Hf4InGaN2 (P-6m2)

The starting structure is a calculated one from the Open Quantum Materials Database.

Method
The geometry is from r2SCAN (our DFT code, 500 eV cutoff) under symmetry constraints. Values from the hybrid HSE06 (our DFT code) and PBEsol (our DFT code) follow a separate relaxation.

Computing times, on virtual CPUs of a shared Intel Xeon server
Method | k-points | One run
r2SCAN (our DFT code) | 14×14×3 | 3 min on 1 CPU
PBEsol (our DFT code) | 14×14×3 | 2 min on 1 CPU
r2SCAN-L (VASP) | 14×14×3 | not given
r2SCAN+D3(BJ) (our DFT code) | 14×14×3 | 87 s on 1 CPU
HSE06 (our DFT code) | 11×11×3 | 80 s on 8 CPUs
One run is the wall time to compute the 8-atom cell from scratch, at fixed geometry with those k-points, plus any analysis of its bands, orbitals and charges, which differs between methods.

The resistivity is only the part that phonons cause in a perfect, ordered crystal, by the Boltzmann equation with harmonic phonons and no thermal expansion. In tests, half of 74 compounds measured 1.1 to 2 times r2SCAN's value, or 1.2 to 2.1 times PBEsol's, in part from their defects. A quarter measured more, carbides often several times as much, and a few about a third less than was computed. Spin-orbit coupling is left out, and can matter with Hf: in tests with Ta, W, Re, Ir and Pt, leaving it out put the resistivity 4 to 36% low. The mean over directions is the inverse of the mean conductivity, and is near a polycrystal's value. HSE06 tends to make a metal's bands too wide and its moments too large, so a GGA is often nearer to measurement.

Properties
Property | Method and value
Formation energy (eV/atom) | r2SCAN gives −1.176, HSE06 gives −1.124, PBEsol gives −1.180
Volume per atom (Å³) | r2SCAN gives 16.05, HSE06 gives 16.10, PBEsol gives 15.76
Resistivity from phonons at 300 K (mean over directions), in μΩ cm | r2SCAN gives 27.8, PBEsol gives 27.5
Bulk modulus (GPa) | PBEsol gives 164

It has no band gap in r2SCAN, and the states at the Fermi level are mainly Hf d. It has none in HSE06 either.

Stability
At 0 K, r2SCAN finds no imaginary vibration in a supercell of 400 atoms.

Structure
The crystal is hexagonal (P-6m2). Its primitive cell in fractional coordinates:
a, b, c = 3.22, 3.22, 14.3 Å; α, β, γ = 90°, 90°, 120°
N 0.6667 0.3333 0.2597
N 0.6667 0.3333 0.7403
Ga 0.3333 0.6667 0.5
In 0 0 0
Hf 0 0 0.3474
Hf 0 0 0.6526
Hf 0.3333 0.6667 0.1717
Hf 0.3333 0.6667 0.8283